Relaxed structures: Cd2SiGeP3As

In Cd2SiGeP3As, every As atom was replaced by Sb or Bi. Each began in the structure of Cd2SiGeP3As, and the atoms and the lattice relaxed within its symmetry.

Cd2SiGeP3As (P1), relaxed in LDA (VASP):
8
Lattice="6.0688 -2.835 0.0548 6.0704 2.8384 0.0595 -2.6938 0.0034 5.0374" pbc="T T T"
Cd 10.224 0.001 0.756
P 2.29 1.324 1.483
Ge 6.577 -0.067 1.989
P 4.675 -1.276 2.593
Si 2.862 -0.075 3.154
P 7.216 1.396 3.702
Cd -0.772 0.002 4.405
As 3.364 1.219 5.044

Cd2SiGeP3Sb (P1), relaxed in PBEsol (GPAW):
8
Lattice="6.1727 -2.8896 0.0617 6.178 2.901 0.0744 -2.7328 0.0089 5.2132" pbc="T T T"
Cd 10.32 0.084 0.833
P 2.327 1.339 1.547
Ge 6.697 -0.116 2.139
P 4.759 -1.325 2.692
Si 2.902 -0.135 3.192
P 7.35 1.411 3.837
Cd -0.681 0.089 4.541
Sb 3.434 1.284 5.228

Cd2SiGeP3Sb (P1), relaxed in r2SCAN (VASP):
8
Lattice="6.1751 -2.9156 0.0361 6.1808 2.928 0.0476 -2.7566 0.0076 5.2732" pbc="T T T"
Cd 10.328 0.085 0.796
P 2.307 1.349 1.578
Ge 6.696 -0.118 2.135
P 4.75 -1.307 2.695
Si 2.885 -0.138 3.203
P 7.351 1.424 3.813
Cd -0.709 0.088 4.585
Sb 3.413 1.269 5.264

Cd2SiGeP3Bi (P1), relaxed in PBEsol (GPAW):
8
Lattice="6.2091 -2.8965 0.046 6.2158 2.9108 0.0654 -2.7603 0.0141 5.2918" pbc="T T T"
Cd 10.285 0.113 0.868
P 2.308 1.304 1.57
Ge 6.727 -0.128 2.15
P 4.782 -1.332 2.721
Si 2.91 -0.162 3.225
P 7.41 1.376 3.877
Cd -0.586 0.132 4.574
Bi 3.444 1.369 5.282

Cd2SiGeP3Bi (P1), relaxed in r2SCAN (VASP):
8
Lattice="6.2082 -2.9227 0.0218 6.2158 2.9392 0.0384 -2.7823 0.011 5.3485" pbc="T T T"
Cd 10.291 0.114 0.83
P 2.29 1.317 1.601
Ge 6.723 -0.13 2.146
P 4.771 -1.315 2.722
Si 2.893 -0.165 3.234
P 7.407 1.392 3.851
Cd -0.617 0.13 4.618
Bi 3.422 1.348 5.314

Cd2SiGeP3Bi (P1), relaxed in LDA (VASP):
8
Lattice="6.1863 -2.8773 0.0549 6.1931 2.892 0.0754 -2.7417 0.015 5.2565" pbc="T T T"
Cd 10.251 0.114 0.877
P 2.307 1.298 1.561
Ge 6.706 -0.13 2.152
P 4.767 -1.329 2.712
Si 2.905 -0.164 3.205
P 7.386 1.371 3.87
Cd -0.579 0.133 4.549
Bi 3.441 1.369 5.258

Cd2SiGeP3Sb (P1), held on the lattice of Cd2SiGeP3As, relaxed in HSE06 (VASP):
8
Lattice="6.0911 -2.8799 0.0193 6.0927 2.8835 0.023 -2.7343 0.0026 5.1184" pbc="T T T"
Cd 10.167 0.061 0.75
P 2.259 1.329 1.511
Ge 6.597 -0.128 2.047
P 4.679 -1.281 2.6
Si 2.835 -0.141 3.098
P 7.243 1.389 3.679
Cd -0.699 0.065 4.428
Sb 3.35 1.264 5.092

Cd2SiGeP3Sb (P1), held on the lattice of Cd2SiGeP3As, relaxed in PBEsol (GPAW):
8
Lattice="6.0957 -2.8551 0.0468 6.0973 2.8584 0.0516 -2.7126 0.0035 5.0743" pbc="T T T"
Cd 10.164 0.064 0.797
P 2.282 1.313 1.486
Ge 6.606 -0.126 2.053
P 4.693 -1.3 2.609
Si 2.855 -0.14 3.1
P 7.255 1.372 3.716
Cd -0.662 0.066 4.396
Sb 3.374 1.291 5.074

Cd2SiGeP3Sb (P1), held on the lattice of Cd2SiGeP3As, relaxed in r2SCAN (VASP):
8
Lattice="6.0896 -2.8801 0.0172 6.0912 2.8836 0.0212 -2.7352 0.0029 5.1196" pbc="T T T"
Cd 10.157 0.063 0.748
P 2.26 1.327 1.509
Ge 6.593 -0.129 2.042
P 4.676 -1.285 2.599
Si 2.834 -0.143 3.097
P 7.241 1.387 3.679
Cd -0.692 0.067 4.428
Sb 3.347 1.274 5.091
